Relaxed structures: Ga2AlB2P5

In Ga2AlB2P5, every P atom was replaced by N or Sb. Each began in the structure of Ga2AlB2P5, and the atoms and the lattice relaxed within its symmetry.

Ga2AlB2P5 (R3m), relaxed in rVV10 (VASP):
{"group": "R3m", "cell": {"a": 3.641, "c": 45.19}, "sites": [["Al", "3a", 0, 0, 0.7939], ["B", "3a", 0, 0, 0.0034], ["B", "3a", 0, 0, 0.394], ["Ga", "3a", 0, 0, 0.2], ["Ga", "3a", 0, 0, 0.606], ["P", "3a", 0, 0, 0.1476], ["P", "3a", 0, 0, 0.3505], ["P", "3a", 0, 0, 0.5538], ["P", "3a", 0, 0, 0.741], ["P", "3a", 0, 0, 0.9598]]}

Ga2AlB2P5 (R3m), relaxed in SCAN+rVV10 (VASP):
{"group": "R3m", "cell": {"a": 3.59, "c": 44.655}, "sites": [["Al", "3a", 0, 0, 0.7938], ["B", "3a", 0, 0, 0.0034], ["B", "3a", 0, 0, 0.394], ["Ga", "3a", 0, 0, 0.2001], ["Ga", "3a", 0, 0, 0.6059], ["P", "3a", 0, 0, 0.1478], ["P", "3a", 0, 0, 0.3505], ["P", "3a", 0, 0, 0.5539], ["P", "3a", 0, 0, 0.741], ["P", "3a", 0, 0, 0.9596]]}

Ga2AlB2P5 (R3m), relaxed in LAK (VASP):
{"group": "R3m", "cell": {"a": 3.637, "c": 45.114}, "sites": [["Al", "3a", 0, 0, 0.794], ["B", "3a", 0, 0, 0.0033], ["B", "3a", 0, 0, 0.3941], ["Ga", "3a", 0, 0, 0.2], ["Ga", "3a", 0, 0, 0.606], ["P", "3a", 0, 0, 0.1476], ["P", "3a", 0, 0, 0.3505], ["P", "3a", 0, 0, 0.5537], ["P", "3a", 0, 0, 0.7412], ["P", "3a", 0, 0, 0.9596]]}

Ga2AlB2P5 (R3m), relaxed in HISS (our DFT code):
{"group": "R3m", "cell": {"a": 3.583, "c": 44.647}, "sites": [["Al", "3a", 0, 0, 0.7939], ["B", "3a", 0, 0, 0.0034], ["B", "3a", 0, 0, 0.394], ["Ga", "3a", 0, 0, 0.2001], ["Ga", "3a", 0, 0, 0.6058], ["P", "3a", 0, 0, 0.1481], ["P", "3a", 0, 0, 0.3504], ["P", "3a", 0, 0, 0.5539], ["P", "3a", 0, 0, 0.7409], ["P", "3a", 0, 0, 0.9595]]}

Ga2AlB2P5 (R3m), relaxed in HSE06 (our DFT code):
{"group": "R3m", "cell": {"a": 3.599, "c": 44.864}, "sites": [["Al", "3a", 0, 0, 0.7937], ["B", "3a", 0, 0, 0.0035], ["B", "3a", 0, 0, 0.394], ["Ga", "3a", 0, 0, 0.2], ["Ga", "3a", 0, 0, 0.6059], ["P", "3a", 0, 0, 0.1479], ["P", "3a", 0, 0, 0.3504], ["P", "3a", 0, 0, 0.5539], ["P", "3a", 0, 0, 0.7408], ["P", "3a", 0, 0, 0.9598]]}

Ga2AlB2P5 (R3m), relaxed in vdW-DF-cx (SIESTA):
{"group": "R3m", "cell": {"a": 3.619, "c": 45.202}, "sites": [["Al", "3a", 0, 0, 0.7936], ["B", "3a", 0, 0, 0.0036], ["B", "3a", 0, 0, 0.3942], ["Ga", "3a", 0, 0, 0.1999], ["Ga", "3a", 0, 0, 0.6058], ["P", "3a", 0, 0, 0.1479], ["P", "3a", 0, 0, 0.3504], ["P", "3a", 0, 0, 0.5539], ["P", "3a", 0, 0, 0.7408], ["P", "3a", 0, 0, 0.9598]]}

Ga2AlB2N5 (R3m), relaxed in r2SCAN (our DFT code):
{"group": "R3m", "cell": {"a": 2.94, "c": 36.057}, "sites": [["Al", "3a", 0, 0, 0.2068], ["B", "3a", 0, 0, 0.6065], ["B", "3a", 0, 0, 0.9967], ["Ga", "3a", 0, 0, 0.3932], ["Ga", "3a", 0, 0, 0.8011], ["N", "3a", 0, 0, 0.0383], ["N", "3a", 0, 0, 0.2588], ["N", "3a", 0, 0, 0.4459], ["N", "3a", 0, 0, 0.6486], ["N", "3a", 0, 0, 0.8542]]}

Ga2AlB2N5 (R3m), relaxed in PBEsol (our DFT code):
{"group": "R3m", "cell": {"a": 2.934, "c": 36.111}, "sites": [["Al", "3a", 0, 0, 0.2069], ["B", "3a", 0, 0, 0.6065], ["B", "3a", 0, 0, 0.9965], ["Ga", "3a", 0, 0, 0.3932], ["Ga", "3a", 0, 0, 0.8012], ["N", "3a", 0, 0, 0.0381], ["N", "3a", 0, 0, 0.2591], ["N", "3a", 0, 0, 0.4458], ["N", "3a", 0, 0, 0.6487], ["N", "3a", 0, 0, 0.8541]]}

Ga2AlB2N5 (R3m), relaxed in rVV10 (VASP):
{"group": "R3m", "cell": {"a": 2.979, "c": 36.497}, "sites": [["Al", "3a", 0, 0, 0.793], ["B", "3a", 0, 0, 0.0035], ["B", "3a", 0, 0, 0.3933], ["Ga", "3a", 0, 0, 0.1987], ["Ga", "3a", 0, 0, 0.607], ["N", "3a", 0, 0, 0.1453], ["N", "3a", 0, 0, 0.3516], ["N", "3a", 0, 0, 0.5542], ["N", "3a", 0, 0, 0.7411], ["N", "3a", 0, 0, 0.9622]]}

Ga2AlB2N5 (R3m), relaxed in LAK (VASP):
{"group": "R3m", "cell": {"a": 2.965, "c": 36.302}, "sites": [["Al", "3a", 0, 0, 0.7931], ["B", "3a", 0, 0, 0.0034], ["B", "3a", 0, 0, 0.3936], ["Ga", "3a", 0, 0, 0.1987], ["Ga", "3a", 0, 0, 0.607], ["N", "3a", 0, 0, 0.1454], ["N", "3a", 0, 0, 0.3516], ["N", "3a", 0, 0, 0.554], ["N", "3a", 0, 0, 0.7414], ["N", "3a", 0, 0, 0.9619]]}

Ga2AlB2N5 (R3m), relaxed in HISS (our DFT code):
{"group": "R3m", "cell": {"a": 2.917, "c": 35.823}, "sites": [["Al", "3a", 0, 0, 0.7932], ["B", "3a", 0, 0, 0.0034], ["B", "3a", 0, 0, 0.3935], ["Ga", "3a", 0, 0, 0.199], ["Ga", "3a", 0, 0, 0.6069], ["N", "3a", 0, 0, 0.1459], ["N", "3a", 0, 0, 0.3513], ["N", "3a", 0, 0, 0.5542], ["N", "3a", 0, 0, 0.7411], ["N", "3a", 0, 0, 0.9617]]}

Ga2AlB2N5 (R3m), relaxed in HSE06 (our DFT code):
{"group": "R3m", "cell": {"a": 2.932, "c": 36.023}, "sites": [["Al", "3a", 0, 0, 0.793], ["B", "3a", 0, 0, 0.0035], ["B", "3a", 0, 0, 0.3934], ["Ga", "3a", 0, 0, 0.1989], ["Ga", "3a", 0, 0, 0.607], ["N", "3a", 0, 0, 0.1458], ["N", "3a", 0, 0, 0.3513], ["N", "3a", 0, 0, 0.5542], ["N", "3a", 0, 0, 0.741], ["N", "3a", 0, 0, 0.9619]]}

Ga2AlB2N5 (R3m), relaxed in vdW-DF-cx (SIESTA):
{"group": "R3m", "cell": {"a": 2.95, "c": 36.359}, "sites": [["Al", "3a", 0, 0, 0.207], ["B", "3a", 0, 0, 0.6064], ["B", "3a", 0, 0, 0.9963], ["Ga", "3a", 0, 0, 0.3932], ["Ga", "3a", 0, 0, 0.8013], ["N", "3a", 0, 0, 0.038], ["N", "3a", 0, 0, 0.259], ["N", "3a", 0, 0, 0.4458], ["N", "3a", 0, 0, 0.6487], ["N", "3a", 0, 0, 0.8543]]}

Ga2AlB2Sb5 (R3m), relaxed in r2SCAN (our DFT code):
{"group": "R3m", "cell": {"a": 4.096, "c": 50.727}, "sites": [["Al", "3a", 0, 0, 0.7947], ["B", "3a", 0, 0, 0.0033], ["B", "3a", 0, 0, 0.3949], ["Ga", "3a", 0, 0, 0.2002], ["Ga", "3a", 0, 0, 0.6051], ["Sb", "3a", 0, 0, 0.1484], ["Sb", "3a", 0, 0, 0.35], ["Sb", "3a", 0, 0, 0.5534], ["Sb", "3a", 0, 0, 0.7419], ["Sb", "3a", 0, 0, 0.9582]]}

Ga2AlB2Sb5 (R3m), relaxed in PBEsol (our DFT code):
{"group": "R3m", "cell": {"a": 4.069, "c": 50.604}, "sites": [["Al", "3a", 0, 0, 0.7942], ["B", "3a", 0, 0, 0.0036], ["B", "3a", 0, 0, 0.3948], ["Ga", "3a", 0, 0, 0.2001], ["Ga", "3a", 0, 0, 0.6052], ["Sb", "3a", 0, 0, 0.1484], ["Sb", "3a", 0, 0, 0.35], ["Sb", "3a", 0, 0, 0.5536], ["Sb", "3a", 0, 0, 0.7414], ["Sb", "3a", 0, 0, 0.9586]]}

Ga2AlB2Sb5 (R3m), relaxed in rVV10 (VASP):
{"group": "R3m", "cell": {"a": 4.16, "c": 51.526}, "sites": [["Al", "3a", 0, 0, 0.2057], ["B", "3a", 0, 0, 0.6051], ["B", "3a", 0, 0, 0.9964], ["Ga", "3a", 0, 0, 0.3947], ["Ga", "3a", 0, 0, 0.8001], ["Sb", "3a", 0, 0, 0.0413], ["Sb", "3a", 0, 0, 0.2584], ["Sb", "3a", 0, 0, 0.4466], ["Sb", "3a", 0, 0, 0.6497], ["Sb", "3a", 0, 0, 0.8521]]}

Ga2AlB2Sb5 (R3m), relaxed in SCAN+rVV10 (VASP):
{"group": "R3m", "cell": {"a": 4.082, "c": 50.583}, "sites": [["Al", "3a", 0, 0, 0.7946], ["B", "3a", 0, 0, 0.0033], ["B", "3a", 0, 0, 0.395], ["Ga", "3a", 0, 0, 0.2002], ["Ga", "3a", 0, 0, 0.6051], ["Sb", "3a", 0, 0, 0.1485], ["Sb", "3a", 0, 0, 0.35], ["Sb", "3a", 0, 0, 0.5534], ["Sb", "3a", 0, 0, 0.7418], ["Sb", "3a", 0, 0, 0.9582]]}

Ga2AlB2Sb5 (R3m), relaxed in LAK (VASP):
{"group": "R3m", "cell": {"a": 4.171, "c": 51.543}, "sites": [["Al", "3a", 0, 0, 0.2053], ["B", "3a", 0, 0, 0.6052], ["B", "3a", 0, 0, 0.9968], ["Ga", "3a", 0, 0, 0.3948], ["Ga", "3a", 0, 0, 0.7996], ["Sb", "3a", 0, 0, 0.0417], ["Sb", "3a", 0, 0, 0.2581], ["Sb", "3a", 0, 0, 0.4467], ["Sb", "3a", 0, 0, 0.6499], ["Sb", "3a", 0, 0, 0.8519]]}

Ga2AlB2Sb5 (R3m), relaxed in HISS (our DFT code):
{"group": "R3m", "cell": {"a": 4.058, "c": 50.543}, "sites": [["Al", "3a", 0, 0, 0.7948], ["B", "3a", 0, 0, 0.0029], ["B", "3a", 0, 0, 0.3947], ["Ga", "3a", 0, 0, 0.2004], ["Ga", "3a", 0, 0, 0.605], ["Sb", "3a", 0, 0, 0.1486], ["Sb", "3a", 0, 0, 0.35], ["Sb", "3a", 0, 0, 0.5534], ["Sb", "3a", 0, 0, 0.742], ["Sb", "3a", 0, 0, 0.958]]}

Ga2AlB2Sb5 (R3m), relaxed in HSE06 (our DFT code):
{"group": "R3m", "cell": {"a": 4.078, "c": 50.804}, "sites": [["Al", "3a", 0, 0, 0.7947], ["B", "3a", 0, 0, 0.003], ["B", "3a", 0, 0, 0.3947], ["Ga", "3a", 0, 0, 0.2003], ["Ga", "3a", 0, 0, 0.6051], ["Sb", "3a", 0, 0, 0.1485], ["Sb", "3a", 0, 0, 0.3501], ["Sb", "3a", 0, 0, 0.5534], ["Sb", "3a", 0, 0, 0.742], ["Sb", "3a", 0, 0, 0.9582]]}

Ga2AlB2Sb5 (R3m), relaxed in vdW-DF-cx (SIESTA):
{"group": "R3m", "cell": {"a": 4.112, "c": 51.093}, "sites": [["Al", "3a", 0, 0, 0.2057], ["B", "3a", 0, 0, 0.605], ["B", "3a", 0, 0, 0.9964], ["Ga", "3a", 0, 0, 0.3948], ["Ga", "3a", 0, 0, 0.8001], ["Sb", "3a", 0, 0, 0.0414], ["Sb", "3a", 0, 0, 0.2583], ["Sb", "3a", 0, 0, 0.4466], ["Sb", "3a", 0, 0, 0.6499], ["Sb", "3a", 0, 0, 0.8519]]}
